Relaxed structures: CaAl2Si2

In CaAl2Si2, one Al atom in 12 was replaced by Fe, Zn or Pb. All runs used one cell of 30 atoms, in which the atoms and the lattice relaxed.

Fe substituting for Al in CaAl2Si2 (P-3m1), 1 in 12, spin-polarized, relaxed in PBE (GPAW):
{"group": "P31m", "cell": {"a": 7.164, "c": 14.213}, "sites": [["Al", "1a", 0, 0, 0.3142], ["Al", "2b", "1/3", "2/3", 0.3149], ["Al", "2b", "1/3", "2/3", 0.8185], ["Al", "3c", 0, 0.3292, 0.6889], ["Al", "3c", 0, 0.3327, 0.1844], ["Ca", "3c", 0, 0.6622, 0.9985], ["Ca", "3c", 0, 0.6646, 0.5005], ["Fe", "1a", 0, 0, 0.8015], ["Si", "1a", 0, 0, 0.1312], ["Si", "1a", 0, 0, 0.6313], ["Si", "2b", "1/3", "2/3", 0.1314], ["Si", "2b", "1/3", "2/3", 0.6359], ["Si", "3c", 0, 0.3113, 0.8663], ["Si", "3c", 0, 0.3333, 0.3683]]}

Zn substituting for Al in CaAl2Si2 (P-3m1), 1 in 12, relaxed in PBE (GPAW):
{"group": "P31m", "cell": {"a": 7.187, "c": 14.26}, "sites": [["Al", "1a", 0, 0, 0.3148], ["Al", "2b", "1/3", "2/3", 0.3141], ["Al", "2b", "1/3", "2/3", 0.8159], ["Al", "3c", 0, 0.3292, 0.6874], ["Al", "3c", 0, 0.3338, 0.1845], ["Ca", "3c", 0, 0.6671, 0.501], ["Ca", "3c", 0, 0.6683, 0.9977], ["Si", "1a", 0, 0, 0.1319], ["Si", "1a", 0, 0, 0.6288], ["Si", "2b", "1/3", "2/3", 0.1309], ["Si", "2b", "1/3", "2/3", 0.6331], ["Si", "3c", 0, 0.3334, 0.8681], ["Si", "3c", 0, 0.3338, 0.3677], ["Zn", "1a", 0, 0, 0.8174]]}

Pb substituting for Al in CaAl2Si2 (P-3m1), 1 in 12, relaxed in PBE (GPAW):
{"group": "P31m", "cell": {"a": 7.29, "c": 14.181}, "sites": [["Al", "1a", 0, 0, 0.3174], ["Al", "2b", "1/3", "2/3", 0.3173], ["Al", "2b", "1/3", "2/3", 0.8084], ["Al", "3c", 0, 0.3337, 0.1855], ["Al", "3c", 0, 0.3411, 0.6803], ["Ca", "3c", 0, 0.6677, 0.4986], ["Ca", "3c", 0, 0.6689, 0.0052], ["Pb", "1a", 0, 0, 0.8268], ["Si", "1a", 0, 0, 0.1333], ["Si", "1a", 0, 0, 0.6306], ["Si", "2b", "1/3", "2/3", 0.1343], ["Si", "2b", "1/3", "2/3", 0.6269], ["Si", "3c", 0, 0.333, 0.3681], ["Si", "3c", 0, 0.3636, 0.8683]]}
